Crystal record: SbGa3N2AsP (Cm)

SbGa3N2AsP was built from InGa3N2P2 (Cm; itself made from GaN by substitution) by replacing 50% of the P by As in an ordered pattern, then replacing In by Sb.

The geometry is from PBE (420 eV cutoff) under symmetry constraints. Values from the machine-learned potential MACE-MPA-0 and r2SCAN follow a separate relaxation.

Computing times, on virtual CPUs of a shared Intel Xeon (Granite Rapids) server
Method | k-points | One run
PBE | 10×10×6 | 4.2 min on 2 CPUs
r2SCAN | 10×10×6 | 3.3 min on 2 CPUs
HSE06 | 6×6×3 | 3.2 min on 6 CPUs
MACE-MPA-0 | n/a | under 1 s on 1 CPU
One run is the wall time to compute the 8-atom cell from scratch, at fixed geometry with those k-points, plus any analysis of its bands, orbitals and charges, which differs between methods.

The density of states is a broadened average over interpolated bands, and can be 20% or more from the value at the Fermi level itself. The formation energy's elemental references include orthorhombic P.

The crystal is monoclinic (Cm). Its primitive cell in POSCAR format:
SbGa3N2AsP
1.0
5.7639 -1.9485 -0.0859
5.7639 1.9485 -0.0859
-1.1382 0 6.4836
N As P Ga Sb
2 1 1 3 1
Direct
0.0626 0.0626 0.722
0.801 0.801 0.9239
0.5499 0.5499 0.1474
0.3128 0.3128 0.4453
0.974 0.974 0.9502
0.7665 0.7665 0.2133
0.2438 0.2438 0.7904
0.5394 0.5394 0.5574

Method | Formation energy (eV/atom) | Volume per atom (Å³) | Density of states at E_F (states/eV per atom)
PBE | 0.058 | 18.16 | 0.13
MACE-MPA-0 | −0.024 | 17.99 | n/a
r2SCAN | −0.021 | 17.53 | 0.11

It has no band gap in PBE.

At 0 K, MACE-MPA-0 finds almost no stiffness against one strain. In PBE it is unstable against its elements.